Relaxed structures: GeBi2Te4

Biaxial strain was applied to GeBi2Te4 in the (0001) plane. Positive strain is tensile. The atoms and the rest of the lattice relaxed, so that the only stress is the imposed one.

GeBi2Te4 (R-3m), -1% biaxial strain in the (0001) plane, relaxed in rVV10:
{"group": "R-3m", "cell": {"a": 4.391, "c": 42.307}, "sites": [["Bi", "6c", 0, 0, 0.4241], ["Ge", "3a", 0, 0, 0], ["Te", "6c", 0, 0, 0.133], ["Te", "6c", 0, 0, 0.293]]}

GeBi2Te4 (R-3m), -2% biaxial strain in the (0001) plane, relaxed in rVV10:
{"group": "R-3m", "cell": {"a": 4.346, "c": 42.754}, "sites": [["Bi", "6c", 0, 0, 0.4239], ["Ge", "3a", 0, 0, 0], ["Te", "6c", 0, 0, 0.1328], ["Te", "6c", 0, 0, 0.2931]]}

GeBi2Te4 (R-3m), -3% biaxial strain in the (0001) plane, relaxed in rVV10:
{"group": "R-3m", "cell": {"a": 4.302, "c": 43.202}, "sites": [["Bi", "6c", 0, 0, 0.4238], ["Ge", "3a", 0, 0, 0], ["Te", "6c", 0, 0, 0.1326], ["Te", "6c", 0, 0, 0.2932]]}

GeBi2Te4 (R-3m), -3% biaxial strain in the (0001) plane, other dimensions held, relaxed in rVV10:
{"group": "R-3m", "cell": {"a": 4.302, "c": 41.881}, "sites": [["Bi", "6c", 0, 0, 0.4247], ["Ge", "3a", 0, 0, 0], ["Te", "6c", 0, 0, 0.1346], ["Te", "6c", 0, 0, 0.2928]]}
